Relaxed structures: W3MoSeTe7

One point defect at a time was put into W3MoSeTe7: Se-on-W antisite (site 1 of 3); W vacancy (site 2 of 3). The perfect cell has 36 atoms. Its lattice was held, and the atoms relaxed.

A neutral Se-on-W antisite (site 1 of 3) in W3MoSeTe7 (P3m1), 36-atom cell, relaxed in r2SCAN+rVV10:
36
Lattice="-5.2611 -3.0375 0 -5.2611 3.0375 0 0 0 -28.1626" pbc="T T T"
Te -5.261 -2.891 -26.412
Te -7.192 0.021 -26.281
Te -3.33 0.021 -26.281
W -6.933 -1.997 -24.386
W -3.589 -1.997 -24.386
Se -5.261 0.117 -24.408
Se -5.261 3.013 -22.935
Se -7.287 -0.047 -22.754
Se -3.234 -0.047 -22.754
Te -8.774 0.999 -19.554
Te -5.261 1.001 -19.56
Te -1.747 0.999 -19.554
Mo -7.014 -0.01 -17.752
Mo -3.507 -0.01 -17.752
Mo -5.261 3.024 -17.747
Te -8.767 1.003 -15.943
Te -5.261 1 -15.941
Te -1.754 1.003 -15.943
Te -5.261 -3.01 -12.43
Te -7.014 0.028 -12.43
Te -3.507 0.028 -12.43
W -7.014 -1.997 -10.617
W -3.507 -1.997 -10.617
W -5.261 1.041 -10.617
Te -5.261 -3.008 -8.806
Te -7.014 0.029 -8.805
Te -3.507 0.029 -8.805
Te -7.013 -1.963 -5.288
Te -3.509 -1.963 -5.288
Te -5.261 1.079 -5.294
W -5.261 -2.977 -3.472
W -7.009 0.067 -3.48
W -3.513 0.067 -3.48
Te -7.019 -1.959 -1.67
Te -3.502 -1.959 -1.67
Te -5.261 1.074 -1.657

A neutral Se-on-W antisite (site 1 of 3) in W3MoSeTe7 (P3m1), 36-atom cell, relaxed in rVV10:
36
Lattice="-5.3464 -3.0867 0 -5.3464 3.0867 0 0 0 -28.2567" pbc="T T T"
Te -5.346 -2.939 -26.532
Te -7.308 0.031 -26.401
Te -3.383 0.031 -26.401
W -7.038 -2.028 -24.468
W -3.653 -2.028 -24.468
Se -5.346 0.117 -24.477
Se -5.346 3.061 -22.983
Se -7.424 -0.049 -22.799
Se -3.268 -0.049 -22.799
Te -8.918 1.022 -19.636
Te -5.346 1.025 -19.65
Te -1.774 1.022 -19.636
Mo -7.125 -0.002 -17.807
Mo -3.567 -0.002 -17.807
Mo -5.346 3.076 -17.801
Te -8.909 1.026 -15.97
Te -5.346 1.023 -15.964
Te -1.783 1.026 -15.97
Te -5.346 -3.06 -12.497
Te -7.128 0.026 -12.498
Te -3.564 0.026 -12.498
W -7.128 -2.031 -10.653
W -3.563 -2.031 -10.653
W -5.346 1.055 -10.653
Te -5.346 -3.059 -8.811
Te -7.128 0.027 -8.81
Te -3.564 0.027 -8.81
Te -7.127 -2.001 -5.334
Te -3.565 -2.001 -5.334
Te -5.346 1.09 -5.344
W -5.346 -3.034 -3.488
W -7.121 0.063 -3.496
W -3.571 0.063 -3.496
Te -7.133 -1.997 -1.655
Te -3.559 -1.997 -1.655
Te -5.346 1.086 -1.64

A neutral W vacancy (site 2 of 3) in W3MoSeTe7 (P3m1), 36-atom cell, spin-polarized, relaxed in r2SCAN+rVV10:
{"group": "P31m", "cell": {"a": 6.075, "c": 28.163}, "sites": [["Mo", "3c", 0, 0.3343, 0.6293], ["Se", "3c", 0, 0.3333, 0.8121], ["Te", "1a", 0, 0, 0.0589], ["Te", "1a", 0, 0, 0.1869], ["Te", "1a", 0, 0, 0.5654], ["Te", "1a", 0, 0, 0.6934], ["Te", "2b", "1/3", "2/3", 0.0584], ["Te", "2b", "1/3", "2/3", 0.1875], ["Te", "2b", "1/3", "2/3", 0.565], ["Te", "2b", "1/3", "2/3", 0.6936], ["Te", "3c", 0, 0.3212, 0.4399], ["Te", "3c", 0, 0.3235, 0.3132], ["Te", "3c", 0, 0.3333, 0.933], ["W", "1a", 0, 0, 0.8682], ["W", "2b", "1/3", "2/3", 0.3769], ["W", "2b", "1/3", "2/3", 0.8682], ["W", "3c", 0, 0.3352, 0.1229]]}

A neutral W vacancy (site 2 of 3) in W3MoSeTe7 (P3m1), 36-atom cell, spin-polarized, relaxed in rVV10:
{"group": "P31m", "cell": {"a": 6.173, "c": 28.257}, "sites": [["Mo", "3c", 0, 0.3344, 0.6296], ["Se", "3c", 0, 0.3333, 0.8111], ["Te", "1a", 0, 0, 0.0579], ["Te", "1a", 0, 0, 0.1875], ["Te", "1a", 0, 0, 0.5649], ["Te", "1a", 0, 0, 0.6944], ["Te", "2b", "1/3", "2/3", 0.0573], ["Te", "2b", "1/3", "2/3", 0.1883], ["Te", "2b", "1/3", "2/3", 0.5644], ["Te", "2b", "1/3", "2/3", 0.6947], ["Te", "3c", 0, 0.3231, 0.3125], ["Te", "3c", 0, 0.3237, 0.4411], ["Te", "3c", 0, 0.3333, 0.9337], ["W", "1a", 0, 0, 0.868], ["W", "2b", "1/3", "2/3", 0.3768], ["W", "2b", "1/3", "2/3", 0.868], ["W", "3c", 0, 0.3356, 0.1227]]}
